Magnetic moments of LiLa2Ni2 (P4/mbm)

The starting structure is that of Sm2Pd2Cd (P4/mbm), with Pd replaced by Ni, Sm replaced by La, and Cd replaced by Li.

Method
VASP relaxed the atoms and the lattice in PBE, with PBE PAW potentials (Li_sv, Ni_pv, La), a 520 eV cutoff, Gaussian smearing of 0.1 eV and 4×4×7 k-points along the computed cell's own vectors. The spins are collinear and spin–orbit coupling is left out, so no moment has an orbital part. An atom's moment is the part within a sphere round it, so the atoms' moments needn't add up to the cell's.

Computing times, on virtual CPUs of a shared server
Method | k-points | Work | Runs | Total CPU time
PBE (VASP) | 4×4×7 | 1 cell of 10 atoms, relaxed | 8 | 16 h
A total includes any relaxation, mostly from another method's geometry, and further runs for band edges, spin states, other properties or references, whose cells and meshes can differ.

The PBE formation energy is against the pure elements, each relaxed by the same method, and has no fitted corrections. In a test on known compounds, such values lay typically 0.05 eV per atom from measured enthalpies, and over 0.18 in one case of ten. It doesn't show whether the crystal is stable against other compounds.

Results
Net spin moment of the 10-atom cell: PBE gives 0.00 μB
Formation energy: PBE gives −0.240 eV/atom
Volume: PBE gives 22.22 Å³ per atom

In PBE the state given has no atom with a moment of 0.1 μB or more, and no gap or one of under 0.1 eV. Its spins started with sizes of 1.5 μB on Ni. The crystal was first relaxed from a start with parallel spins, and two other patterns of signs were then tried at that geometry. Both ended with much the same moments as the first. An order that wasn't tried may lie lower. The relaxation kept the symmetry of the atoms and their starting spins. Any distortions of under 0.02 Å were then averaged out.

Structure
The crystal is tetragonal, P4/mbm (No. 127), with a = 7.587 Å, c = 3.861 Å. These and the sites are of the conventional cell, and the computed one has 10 atoms.

Element | Site | Position | Spin moment in PBE (μB)
Li | 2a | 0, 0, 0 | 0.00
Ni | 4g | 0.1192, 0.3808, 0 | 0.00
La | 4h | 0.3259, 0.1741, 1/2 | 0.00